Relaxed structures: BaZn2Si2O7

In BaZn2Si2O7, one Si atom in 4 was replaced by Ge or Sb. All runs used one cell of 24 atoms, in which the atoms and the lattice relaxed.

BaZn2Si2O7 (Cmcm), relaxed in HSE06:
{"group": "Cmcm", "cell": {"a": 12.961, "b": 7.911, "c": 6.62}, "sites": [["Ba", "4c", 0, 0.2691, 0.25], ["O", "4c", 0, 0.3812, 0.75], ["O", "8g", 0.1937, 0.4625, 0.75], ["O", "16h", 0.1307, 0.1897, 0.5447], ["Si", "8g", 0.1185, 0.2956, 0.75], ["Zn", "8e", 0.2239, 0, 0]]}

Ge substituting for Si in BaZn2Si2O7 (Cmcm), 1 in 4, relaxed in HSE06:
24
Lattice="0 0 6.6454 6.5021 -3.9721 0 6.529 4.0155 0" pbc="T T T"
Ba 6.459 -1.772 0.006
O 4.035 0.299 0.006
O 9.062 0.339 0.006
O 6.531 0.984 0.006
Si 4.985 1.645 0.006
Si 8.071 1.648 0.006
O 4.816 2.485 1.365
O 8.236 2.487 1.363
Zn 2.918 -0.029 1.631
Zn 10.15 0.051 1.653
O 8.193 -2.505 1.856
O 4.811 -2.453 1.971
Si 4.934 -1.601 3.328
Ge 8.064 -1.624 3.328
O 6.434 -0.849 3.328
O 3.907 -0.323 3.328
O 9.102 -0.203 3.328
Ba 6.543 1.907 3.328
O 4.811 -2.453 4.686
O 8.193 -2.505 4.801
Zn 2.918 -0.029 5.025
Zn 10.15 0.051 5.004
O 4.816 2.485 5.292
O 8.236 2.487 5.293

Ge substituting for Si in BaZn2Si2O7 (Cmcm), 1 in 4, relaxed in PBEsol:
24
Lattice="0 0 6.5906 6.4836 -3.9597 0 6.5146 4.01 0" pbc="T T T"
Ba 6.436 -1.733 0.006
O 4.03 0.27 0.006
O 9.039 0.319 0.006
O 6.514 0.975 0.006
Si 4.963 1.642 0.006
Si 8.059 1.65 0.006
O 4.798 2.478 1.378
O 8.216 2.487 1.376
Zn 2.909 -0.03 1.617
Zn 10.126 0.056 1.64
O 8.178 -2.49 1.81
O 4.797 -2.448 1.931
Si 4.916 -1.597 3.301
Ge 8.058 -1.616 3.301
O 6.418 -0.831 3.301
O 3.899 -0.296 3.301
O 9.067 -0.157 3.301
Ba 6.529 1.872 3.301
O 4.797 -2.448 4.671
O 8.178 -2.49 4.792
Zn 2.909 -0.03 4.985
Zn 10.126 0.056 4.962
O 4.798 2.478 5.223
O 8.216 2.487 5.226

Ge substituting for Si in BaZn2Si2O7 (Cmcm), 1 in 4, relaxed in r2SCAN:
24
Lattice="0 0 6.6382 6.5013 -3.9464 0 6.5259 3.9861 0" pbc="T T T"
Ba 6.457 -1.762 0.006
O 4.046 0.271 0.006
O 9.042 0.304 0.006
O 6.526 0.987 0.006
Si 4.976 1.633 0.006
Si 8.073 1.633 0.006
O 4.798 2.468 1.367
O 8.25 2.465 1.366
Zn 2.937 -0.032 1.629
Zn 10.128 0.049 1.65
O 8.205 -2.494 1.848
O 4.796 -2.439 1.965
Si 4.93 -1.59 3.325
Ge 8.071 -1.617 3.325
O 6.434 -0.85 3.325
O 3.92 -0.295 3.325
O 9.085 -0.174 3.325
Ba 6.539 1.901 3.325
O 4.796 -2.439 4.685
O 8.205 -2.494 4.802
Zn 2.937 -0.032 5.021
Zn 10.128 0.049 5
O 4.798 2.468 5.282
O 8.25 2.465 5.283

Sb substituting for Si in BaZn2Si2O7 (Cmcm), 1 in 4, spin-polarized, relaxed in HSE06:
24
Lattice="0 0 6.6464 6.3324 -4.0264 0 6.4886 4.2812 0" pbc="T T T"
Ba 6.274 -1.579 0.006
O 3.991 0.414 0.006
O 8.953 0.536 0.006
O 6.425 1.199 0.006
Si 4.861 1.827 0.006
Si 7.965 1.849 0.006
O 4.684 2.665 1.371
O 8.154 2.678 1.364
Zn 2.847 -0.085 1.587
O 7.873 -2.665 1.727
Zn 10.058 0.332 1.659
O 4.718 -2.422 1.964
Sb 8.213 -1.664 3.329
Si 4.874 -1.581 3.329
O 6.379 -0.84 3.329
O 3.829 -0.307 3.329
O 8.918 0.226 3.329
Ba 6.503 1.972 3.329
O 4.718 -2.422 4.694
O 7.873 -2.665 4.931
Zn 10.058 0.332 4.998
Zn 2.847 -0.085 5.071
O 4.684 2.665 5.286
O 8.154 2.678 5.293

Sb substituting for Si in BaZn2Si2O7 (Cmcm), 1 in 4, spin-polarized, relaxed in PBEsol:
24
Lattice="0 0 6.5815 6.3107 -4.0155 0 6.4717 4.2781 0" pbc="T T T"
Ba 6.263 -1.538 0.006
O 3.982 0.386 0.006
O 8.921 0.513 0.006
O 6.399 1.192 0.006
Si 4.829 1.824 0.006
Si 7.945 1.847 0.006
O 4.654 2.658 1.385
O 8.127 2.675 1.377
Zn 2.834 -0.094 1.569
Zn 10.034 0.346 1.646
O 7.854 -2.661 1.682
O 4.708 -2.412 1.919
Sb 8.215 -1.654 3.296
Si 4.861 -1.57 3.296
O 6.363 -0.809 3.296
O 3.819 -0.279 3.296
O 8.898 0.272 3.296
Ba 6.472 1.943 3.296
O 4.708 -2.412 4.674
O 7.854 -2.661 4.911
Zn 10.034 0.346 4.947
Zn 2.834 -0.094 5.023
O 4.654 2.658 5.207
O 8.127 2.675 5.215

Sb substituting for Si in BaZn2Si2O7 (Cmcm), 1 in 4, spin-polarized, relaxed in r2SCAN:
24
Lattice="0 0 6.6167 6.3282 -4.0226 0 6.4746 4.2619 0" pbc="T T T"
Ba 6.289 -1.558 0.006
O 3.987 0.401 0.006
O 8.908 0.485 0.006
O 6.403 1.21 0.006
Si 4.836 1.827 0.006
Si 7.954 1.827 0.006
O 8.162 2.647 1.368
O 4.65 2.663 1.373
Zn 2.859 -0.1 1.58
O 7.866 -2.697 1.721
Zn 10.029 0.333 1.652
O 4.706 -2.414 1.945
Sb 8.23 -1.676 3.314
Si 4.876 -1.577 3.314
O 6.385 -0.849 3.314
O 3.849 -0.285 3.314
O 8.897 0.246 3.314
Ba 6.474 1.957 3.314
O 4.706 -2.414 4.683
O 7.866 -2.697 4.907
Zn 2.859 -0.1 5.048
Zn 10.029 0.333 4.976
O 8.162 2.647 5.26
O 4.65 2.663 5.255
